Computed properties of BaSrMg2Co2Ga4 (P4/mmm)

This crystal was built from BaMgCoGa2 (P4/mmm) by making a 1 + 1 superlattice of Ba and Sr (001) planes.

Method
The DFT code relaxed the cell in PBEsol, with the DFT code's soft PAW datasets, plane waves to 420 eV, Gaussian smearing of 0.1 eV. That geometry also served for the hybrid HSE06. A copy was also relaxed with the machine-learned potential MACE-MPA-0.

Computing times, on virtual CPUs of a shared AMD EPYC server
Method | k-points | One run
PBEsol | 7×7×3 | 30 s on 1 CPU
r2SCAN | 7×7×3 | 27 s on 1 CPU
HSE06 | 7×7×3 | 52 s on 6 CPUs
HISS | 7×7×3 | 56 s on 6 CPUs
MACE-MPA-0 | n/a | under 1 s on 1 CPU
One run is the wall time to compute the 10-atom cell from scratch, at fixed geometry with those k-points, plus any analysis of its bands, orbitals and charges, which differs between methods.

A machine-learned potential finds that this structure, once disturbed, distorts and gains at least 11 meV per atom. The properties listed below are for a state with no moment on Co. HSE06 tends to make a metal's bands too wide and its moments too large, so a GGA is often nearer to measurement. The density of states is a broadened average over interpolated bands, and can be 20% or more from the value at the Fermi level itself.

Properties
Property | Method and value
Formation energy (eV/atom) | PBEsol gives −0.291, MACE-MPA-0 gives −0.267
Volume per atom (Å³) | PBEsol gives 20.65, MACE-MPA-0 gives 21.87
Bulk modulus (GPa) | PBEsol gives 65, MACE-MPA-0 gives 56
Density of states within 0.4 eV of E_F (states/eV per atom) | PBEsol gives 0.56, HSE06 gives 0.48

It has no band gap in PBEsol. It has none in HSE06 or HISS either.

Stability
At 0 K, PBEsol finds no imaginary vibration at the zone centre, though MACE-MPA-0 finds a vibration that is very soft or unstable.

Structure
data_BaSrMg2Co2Ga4
_symmetry_space_group_name_H-M 'P4/mmm'
_symmetry_Int_Tables_number 123
_cell_length_a 4.628
_cell_length_b 4.628
_cell_length_c 9.643
_cell_angle_alpha 90
_cell_angle_beta 90
_cell_angle_gamma 90
loop_
_atom_site_label
_atom_site_fract_x
_atom_site_fract_y
_atom_site_fract_z
Mg1 0.5 0.5 0
Mg2 0.5 0.5 0.5
Co1 0.5 0.5 0.2484
Ga1 0 0.5 0.2469
Sr1 0 0 0
Ba1 0 0 0.5